Relaxed structures: ZrSi2

Films of ZrSi2 with (001) faces were cut to different thicknesses. Each has the bulk's composition, and bare surfaces. The in-plane lattice was held at the bulk's, and all atoms relaxed.

The (001) surface of ZrSi2 (Cmcm), 11.0 Å film, relaxed in PBEsol (GPAW):
18
Lattice="3.6751 0 0 -1.8376 7.2797 0 0 0 22.1375" pbc="T T F"
Si 1.838 0.567 6.375
Zr 1.838 5.781 6.546
Si 0 3.688 6.593
Zr 0 1.475 8.272
Si 1.838 3.643 8.259
Si 0 6.486 8.319
Si 1.838 0.782 10.134
Si 0 3.63 10.164
Zr 1.838 5.764 10.167
Zr 0 1.515 11.971
Si 1.838 3.65 11.974
Si 0 6.497 12.003
Si 1.838 0.794 13.819
Si 0 3.636 13.878
Zr 1.838 5.805 13.865
Si 1.838 3.592 15.544
Zr 0 1.499 15.591
Si 0 6.713 15.763
